Relaxed structures: Fe2IrCo5

One point defect at a time was put into Fe2IrCo5: Fe vacancy; Co-on-Fe antisite. The perfect cell has 32 atoms. Its lattice was held, and the atoms relaxed.

Fe2IrCo5 (I4/mmm), spin-polarized, relaxed in r2SCAN:
{"group": "I4/mmm", "cell": {"a": 3.979, "c": 11.814}, "sites": [["Co", "2a", 0, 0, 0], ["Co", "8g", 0, 0.5, 0.1308], ["Fe", "4e", 0, 0, 0.2492], ["Ir", "2b", 0, 0, 0.5]]}

Fe2IrCo5 (I4/mmm), spin-polarized, relaxed in PBEsol:
{"group": "I4/mmm", "cell": {"a": 3.925, "c": 11.787}, "sites": [["Co", "2a", 0, 0, 0], ["Co", "8g", 0, 0.5, 0.1331], ["Fe", "4e", 0, 0, 0.2496], ["Ir", "2b", 0, 0, 0.5]]}

Fe2IrCo5 (I4/mmm), spin-polarized, relaxed in r2SCAN+rVV10:
{"group": "I4/mmm", "cell": {"a": 3.965, "c": 11.778}, "sites": [["Co", "2a", 0, 0, 0], ["Co", "8g", 0, 0.5, 0.1309], ["Fe", "4e", 0, 0, 0.2492], ["Ir", "2b", 0, 0, 0.5]]}

A neutral Fe vacancy in Fe2IrCo5 (I4/mmm), 32-atom cell, spin-polarized, relaxed in r2SCAN:
{"group": "I4mm", "cell": {"a": 5.627, "c": 23.628}, "sites": [["Co", "2a", 0, 0, 0.2484], ["Co", "2a", 0, 0, 0.7461], ["Co", "4b", 0, 0.5, 0.0016], ["Co", "8c", 0.2464, 0.2464, 0.0662], ["Co", "8c", 0.2478, 0.2478, 0.1841], ["Co", "8c", 0.2495, 0.2495, 0.4352], ["Co", "8c", 0.2496, 0.2496, 0.8147], ["Fe", "2a", 0, 0, 0.3749], ["Fe", "2a", 0, 0, 0.6254], ["Fe", "2a", 0, 0, 0.8744], ["Fe", "4b", 0, 0.5, 0.1247], ["Fe", "4b", 0, 0.5, 0.3753], ["Ir", "2a", 0, 0, 0.0011], ["Ir", "2a", 0, 0, 0.5029], ["Ir", "4b", 0, 0.5, 0.2486]]}

A neutral Fe vacancy in Fe2IrCo5 (I4/mmm), 32-atom cell, spin-polarized, relaxed in PBEsol:
{"group": "I4mm", "cell": {"a": 5.55, "c": 23.575}, "sites": [["Co", "2a", 0, 0, 0.2499], ["Co", "2a", 0, 0, 0.7444], ["Co", "4b", 0, 0.5, 0.0019], ["Co", "8c", 0.2406, 0.2406, 0.068], ["Co", "8c", 0.2422, 0.2422, 0.182], ["Co", "8c", 0.2458, 0.2458, 0.4343], ["Co", "8c", 0.2468, 0.2468, 0.8158], ["Fe", "2a", 0, 0, 0.3731], ["Fe", "2a", 0, 0, 0.625], ["Fe", "2a", 0, 0, 0.8765], ["Fe", "4b", 0, 0.5, 0.1249], ["Fe", "4b", 0, 0.5, 0.3752], ["Ir", "2a", 0, 0, 0.5053], ["Ir", "2a", 0, 0, 0.9996], ["Ir", "4b", 0, 0.5, 0.2482]]}

A neutral Co-on-Fe antisite in Fe2IrCo5 (I4/mmm), 32-atom cell, spin-polarized, relaxed in r2SCAN:
{"group": "I4mm", "cell": {"a": 5.627, "c": 23.628}, "sites": [["Co", "2a", 0, 0, 0.1235], ["Co", "2a", 0, 0, 0.2482], ["Co", "2a", 0, 0, 0.747], ["Co", "4b", 0, 0.5, 0.4987], ["Co", "8c", 0.2496, 0.2496, 0.1829], ["Co", "8c", 0.2498, 0.2498, 0.0641], ["Co", "8c", 0.2498, 0.2498, 0.4332], ["Co", "8c", 0.2499, 0.2499, 0.3137], ["Fe", "2a", 0, 0, 0.3731], ["Fe", "2a", 0, 0, 0.624], ["Fe", "2a", 0, 0, 0.8729], ["Fe", "4b", 0, 0.5, 0.1231], ["Fe", "4b", 0, 0.5, 0.3738], ["Ir", "2a", 0, 0, 0.4994], ["Ir", "2a", 0, 0, 0.9985], ["Ir", "4b", 0, 0.5, 0.2484]]}

A neutral Co-on-Fe antisite in Fe2IrCo5 (I4/mmm), 32-atom cell, spin-polarized, relaxed in PBEsol:
{"group": "I4mm", "cell": {"a": 5.55, "c": 23.575}, "sites": [["Co", "2a", 0, 0, 0.1269], ["Co", "2a", 0, 0, 0.2463], ["Co", "2a", 0, 0, 0.7494], ["Co", "4b", 0, 0.5, 0.4986], ["Co", "8c", 0.2443, 0.2443, 0.6818], ["Co", "8c", 0.2478, 0.2478, 0.0651], ["Co", "8c", 0.2484, 0.2484, 0.3148], ["Co", "8c", 0.2498, 0.2498, 0.4319], ["Fe", "2a", 0, 0, 0.3736], ["Fe", "2a", 0, 0, 0.6216], ["Fe", "2a", 0, 0, 0.8729], ["Fe", "4b", 0, 0.5, 0.1233], ["Fe", "4b", 0, 0.5, 0.3736], ["Ir", "2a", 0, 0, 0.4992], ["Ir", "2a", 0, 0, 0.9981], ["Ir", "4b", 0, 0.5, 0.2482]]}

A neutral Co-on-Fe antisite in Fe2IrCo5 (I4/mmm), 32-atom cell, spin-polarized, relaxed in r2SCAN+rVV10:
{"group": "I4mm", "cell": {"a": 5.607, "c": 23.556}, "sites": [["Co", "2a", 0, 0, 0.1237], ["Co", "2a", 0, 0, 0.2482], ["Co", "2a", 0, 0, 0.7471], ["Co", "4b", 0, 0.5, 0.4986], ["Co", "8c", 0.2498, 0.2498, 0.1828], ["Co", "8c", 0.2498, 0.2498, 0.0642], ["Co", "8c", 0.2499, 0.2499, 0.8137], ["Co", "8c", 0.2499, 0.2499, 0.4331], ["Fe", "2a", 0, 0, 0.3731], ["Fe", "2a", 0, 0, 0.6239], ["Fe", "2a", 0, 0, 0.873], ["Fe", "4b", 0, 0.5, 0.1231], ["Fe", "4b", 0, 0.5, 0.3738], ["Ir", "2a", 0, 0, 0.4992], ["Ir", "2a", 0, 0, 0.9986], ["Ir", "4b", 0, 0.5, 0.2483]]}
